Na4Cl3Br (I4/mmm)

The starting structure is that of NaCl (Fm-3m), with 1/4 of the Cl replaced by Br in one ordered arrangement.

How was it computed?
Structure relaxed by PBE in the program VASP. Also run on that structure: the hybrid HSE06@PBE (GPAW) and r2SCAN (GPAW). Relaxed separately: the machine-learned potential MACE-MPA-0+D3(BJ).

Computing times, on virtual CPUs of a shared server
Method | k-points | One run
PBE (VASP) | 6×6×6 | not given
r2SCAN (GPAW) | 6×6×6 | 6.1 min on 2 CPUs
HSE06@PBE (GPAW) | 3×3×3 | 1.9 min on 2 CPUs
MACE-MPA-0+D3(BJ) | n/a | under 1 s on 1 CPU
One run is the wall time to compute the 8-atom cell from scratch, at fixed geometry with those k-points, plus any analysis of its bands, orbitals and charges, which differs between methods.

The formation energy's elemental references include the Br2 molecule.

What does the calculation predict?
Property | Method and value
Band gap (eV) | PBE gives 4.71, HSE06@PBE gives 5.91, r2SCAN gives 5.50
Formation energy (eV/atom) | PBE gives −1.780, MACE-MPA-0+D3(BJ) gives −1.981
Volume per atom (Å³) | PBE gives 24.10, MACE-MPA-0+D3(BJ) gives 22.83
Mean static permittivity | PBE gives 7.0
Bulk modulus (GPa) | PBE gives 23, MACE-MPA-0+D3(BJ) gives 24
Harmonic-mean electron mass (m_e) | PBE gives 0.380
Harmonic-mean hole mass (m_e) | PBE gives 1.78
Long-wavelength refractive index | PBE gives 1.60
Shear modulus (GPa) | PBE gives 14, MACE-MPA-0+D3(BJ) gives 15

In PBE the gap is direct; the valence edge is mainly Cl p and Br p. All-electron WC in the program Elk disagrees on the harmonic-mean hole mass, giving 1.29 m_e.

What is known of its stability?
At 0 K, PBE finds no imaginary vibration at the zone centre.

Where are the atoms?
The crystal is tetragonal (I4/mmm). Its primitive cell in extended XYZ format, in Å:
8
Lattice="2.8907 5.7672 -2.8907 -2.8907 5.7672 2.8907 2.8907 -5.7672 2.8907" pbc="T T T"
Na 0 8.562 0
Na 0 2.972 0
Na 0 0 2.891
Na 2.891 0 0
Cl 0 5.767 0
Cl 2.891 2.884 0
Cl 0 2.884 2.891
Br 0 0 0